Relaxed structures: AcFBrI

One point defect at a time was put into a sheet of AcFBrI: Ac vacancy; I-on-Br antisite. The perfect cell has 36 atoms. Its lattice was held, and the atoms relaxed.

A sheet of AcFBrI, relaxed in HSE06:
36
Lattice="13.2314 0 0 -6.6157 11.4587 0 0 0 17.2975" pbc="T T F"
I 0 0 6.53
I 4.41 0 6.53
I 8.821 0 6.53
I -2.205 3.82 6.53
I 2.205 3.82 6.53
I 6.616 3.82 6.53
I -4.41 7.639 6.53
I 0 7.639 6.53
I 4.41 7.639 6.53
Ac 2.205 1.273 8.813
Ac 6.616 1.273 8.813
Ac 11.026 1.273 8.813
F 0 2.546 8.824
F 4.41 2.546 8.824
F 8.821 2.546 8.824
Ac 0 5.093 8.813
Ac 4.41 5.093 8.813
Ac 8.821 5.093 8.813
F -2.205 6.366 8.824
F 2.205 6.366 8.824
F 6.616 6.366 8.824
Ac -2.205 8.912 8.813
Ac 2.205 8.912 8.813
Ac 6.616 8.912 8.813
F -4.41 10.186 8.824
F 0 10.186 8.824
F 4.41 10.186 8.824
Br 0 0 10.77
Br 4.41 0 10.77
Br 8.821 0 10.77
Br -2.205 3.82 10.77
Br 2.205 3.82 10.77
Br 6.616 3.82 10.77
Br -4.41 7.639 10.77
Br 0 7.639 10.77
Br 4.41 7.639 10.77

A sheet of AcFBrI, relaxed in PBEsol:
36
Lattice="13.0858 0 0 -6.5429 11.3326 0 0 0 17.2975" pbc="T T F"
I 0 0 6.546
I 4.362 0 6.546
I 8.724 0 6.546
I -2.181 3.778 6.546
I 2.181 3.778 6.546
I 6.543 3.778 6.546
I -4.362 7.555 6.546
I 0 7.555 6.546
I 4.362 7.555 6.546
Ac 2.181 1.259 8.813
Ac 6.543 1.259 8.813
Ac 10.905 1.259 8.813
F 0 2.518 8.824
F 4.362 2.518 8.824
F 8.724 2.518 8.824
Ac 0 5.037 8.813
Ac 4.362 5.037 8.813
Ac 8.724 5.037 8.813
F -2.181 6.296 8.824
F 2.181 6.296 8.824
F 6.543 6.296 8.824
Ac -2.181 8.814 8.813
Ac 2.181 8.814 8.813
Ac 6.543 8.814 8.813
F -4.362 10.073 8.824
F 0 10.073 8.824
F 4.362 10.073 8.824
Br 0 0 10.756
Br 4.362 0 10.756
Br 8.724 0 10.756
Br -2.181 3.778 10.756
Br 2.181 3.778 10.756
Br 6.543 3.778 10.756
Br -4.362 7.555 10.756
Br 0 7.555 10.756
Br 4.362 7.555 10.756

A neutral Ac vacancy in a sheet of AcFBrI, 36-atom cell, spin-polarized, relaxed in HSE06:
35
Lattice="13.2314 0 0 -6.6157 11.4587 0 0 0 17.2975" pbc="T T F"
I 6.643 0.613 5.933
I 9.471 0.083 6.028
I 6.878 4.424 6.094
I 8.485 7.216 6.22
I 5.841 11.395 6.182
I 4.23 7.629 6.521
I 2.099 3.886 6.554
I 10.948 3.82 6.691
I -0.213 7.734 6.656
F -4.398 9.646 8.346
F 4.98 2.74 8.457
Ac 6.533 8.88 8.729
Ac 4.285 5.035 8.772
F 6.547 6.316 8.82
F 2.105 6.419 8.829
F 4.217 10.194 8.773
F 8.645 2.432 8.868
Ac 0.029 4.961 8.936
Ac 8.754 5.04 8.943
F -2.356 6.372 8.945
Ac 2.132 8.848 8.909
F -0.037 10.254 8.87
F -0.242 2.605 9.019
Ac 11.077 1.286 9.084
Ac -2.284 8.843 9.086
Ac 6.508 1.251 9.386
Br 4.369 7.638 10.733
Br 6.56 11.202 10.694
Br 2.297 3.975 10.818
Br 8.639 7.619 10.84
Br -0.031 7.624 10.902
Br -2.384 11.348 10.859
Br 10.828 3.835 10.958
Br 6.57 3.925 10.983
Br 2.232 11.351 10.977

A neutral Ac vacancy in a sheet of AcFBrI, 36-atom cell, spin-polarized, relaxed in PBEsol:
35
Lattice="13.0858 0 0 -6.5429 11.3326 0 0 0 17.2975" pbc="T T F"
I 6.538 0.768 5.974
I 9.386 0.107 6.084
I 6.783 4.255 6.224
I 5.781 11.283 6.209
I 8.495 7.176 6.377
I 2.059 3.845 6.55
I 4.241 7.529 6.502
I -0.199 7.628 6.592
I 10.818 3.758 6.717
F -4.38 9.674 8.377
F 4.797 2.63 8.524
Ac 6.467 8.783 8.749
F 4.199 10.08 8.743
Ac 4.238 4.965 8.763
F 6.471 6.241 8.841
F 2.087 6.348 8.767
Ac 2.105 8.762 8.822
F -0.058 10.159 8.752
F 8.562 2.389 8.907
Ac 0.019 4.919 8.927
F -0.21 2.56 9.014
Ac 8.663 4.977 8.975
F -2.283 6.274 8.951
Ac -2.284 8.74 8.972
Ac 10.95 1.274 9.11
Ac 6.418 1.227 9.402
Br 4.284 7.556 10.688
Br 6.459 11.068 10.73
Br 2.255 3.972 10.813
Br -0.023 7.589 10.805
Br 8.574 7.556 10.803
Br -2.307 11.12 10.882
Br 2.197 11.164 10.936
Br 10.736 3.79 10.964
Br 6.468 3.889 10.967

A neutral Ac vacancy in a sheet of AcFBrI, 36-atom cell, spin-polarized, relaxed in r2SCAN:
35
Lattice="13.2482 0 0 -6.6241 11.4733 0 0 0 17.2975" pbc="T T F"
I 6.564 0.639 5.961
I 9.434 0.068 6.066
I 6.869 4.371 6.141
I 5.819 11.419 6.17
I 8.53 7.246 6.257
I 4.257 7.628 6.501
I 2.115 3.855 6.55
I -0.193 7.744 6.603
I 10.955 3.819 6.677
F -4.417 9.707 8.351
F 4.946 2.718 8.499
Ac 6.546 8.895 8.741
Ac 4.296 5.035 8.777
F 6.561 6.327 8.832
F 2.115 6.426 8.806
F 4.247 10.205 8.773
F -0.031 10.267 8.848
F 8.67 2.436 8.89
Ac 0.029 4.976 8.921
F -2.331 6.373 8.931
Ac 2.141 8.866 8.879
F -0.237 2.609 9.006
Ac 8.774 5.048 8.958
Ac -2.29 8.859 9.023
Ac 11.091 1.292 9.101
Ac 6.518 1.25 9.404
Br 4.366 7.649 10.737
Br 6.587 11.233 10.7
Br 2.287 3.983 10.82
Br 8.679 7.64 10.832
Br -2.399 11.345 10.837
Br -0.033 7.65 10.871
Br 6.578 3.94 10.993
Br 10.863 3.851 10.973
Br 2.242 11.345 10.981

A neutral I-on-Br antisite in a sheet of AcFBrI, 36-atom cell, relaxed in HSE06:
36
Lattice="13.2314 0 0 -6.6157 11.4587 0 0 0 17.2975" pbc="T T F"
I 4.405 -0.001 6.52
I 8.827 -0.001 6.52
I -2.202 3.815 6.52
I 2.202 3.815 6.52
I 6.616 3.82 6.514
I -4.413 7.644 6.52
I 0 7.639 6.517
I 4.413 7.644 6.52
I 0 0 6.553
Ac 2.216 1.28 8.815
Ac 6.616 1.271 8.797
Ac 11.015 1.28 8.815
F 0 2.539 8.826
F 4.412 2.547 8.813
F 8.82 2.547 8.813
Ac 0 5.092 8.801
Ac 4.409 5.094 8.797
Ac 8.822 5.094 8.797
F -2.203 6.367 8.805
F 2.203 6.367 8.805
F 6.616 6.365 8.813
Ac -2.206 8.913 8.801
Ac 2.206 8.913 8.801
Ac 6.616 8.9 8.815
F -4.417 10.189 8.826
F 0 10.183 8.805
F 4.417 10.189 8.826
Br 4.425 -0.001 10.759
Br 8.806 -0.001 10.759
Br -2.212 3.833 10.759
Br 2.212 3.833 10.759
Br 6.616 3.82 10.752
Br -4.402 7.627 10.759
Br 0 7.639 10.756
Br 4.402 7.627 10.759
I 0 0 11.109

A neutral I-on-Br antisite in a sheet of AcFBrI, 36-atom cell, relaxed in PBEsol:
36
Lattice="13.0858 0 0 -6.5429 11.3326 0 0 0 17.2975" pbc="T T F"
I 4.358 -0.001 6.535
I 8.727 -0.001 6.535
I -2.178 3.775 6.535
I 2.178 3.775 6.535
I 6.543 3.778 6.532
I -4.363 7.559 6.535
I 0 7.555 6.535
I 4.363 7.559 6.535
I 0 0 6.563
Ac 2.191 1.265 8.811
Ac 6.543 1.258 8.798
Ac 10.894 1.265 8.811
F 0 2.511 8.822
F 4.364 2.519 8.812
F 8.722 2.519 8.812
Ac 0 5.035 8.802
Ac 4.36 5.038 8.798
Ac 8.725 5.038 8.798
F -2.179 6.297 8.807
F 2.179 6.297 8.807
F 6.543 6.294 8.812
Ac -2.182 8.815 8.802
Ac 2.182 8.815 8.802
Ac 6.543 8.802 8.811
F -4.368 10.077 8.822
F 0 10.072 8.807
F 4.368 10.077 8.822
Br 4.373 -0.001 10.745
Br 8.713 -0.001 10.745
Br -2.186 3.787 10.745
Br 2.186 3.787 10.745
Br 6.543 3.778 10.74
Br -4.356 7.546 10.745
Br 4.356 7.546 10.745
Br 0 7.555 10.743
I 0 0 11.084

A neutral I-on-Br antisite in a sheet of AcFBrI, 36-atom cell, relaxed in r2SCAN:
36
Lattice="13.2482 0 0 -6.6241 11.4733 0 0 0 17.2975" pbc="T T F"
I 0 0 6.543
I 4.41 -0.001 6.51
I 8.838 -0.001 6.51
I -2.204 3.819 6.51
I 2.204 3.819 6.51
I 6.624 3.824 6.503
I 0 7.649 6.507
I -4.419 7.654 6.51
I 4.419 7.654 6.51
Ac 2.219 1.281 8.816
Ac 6.624 1.273 8.796
Ac 11.029 1.281 8.816
F 0 2.543 8.828
F 4.417 2.55 8.813
F 8.831 2.55 8.813
Ac 0 5.099 8.802
Ac 4.415 5.1 8.796
Ac 8.834 5.1 8.796
F -2.206 6.375 8.805
F 2.206 6.375 8.805
F 6.624 6.372 8.813
Ac -2.209 8.924 8.802
Ac 2.209 8.924 8.802
Ac 6.624 8.911 8.816
F -4.422 10.202 8.828
F 0 10.196 8.805
F 4.422 10.202 8.828
Br 4.432 -0.001 10.767
Br 8.816 -0.001 10.767
Br -2.215 3.838 10.767
Br 2.215 3.838 10.767
Br 6.624 3.824 10.76
Br -4.408 7.635 10.767
Br 0 7.649 10.764
Br 4.408 7.635 10.767
I 0 0 11.12
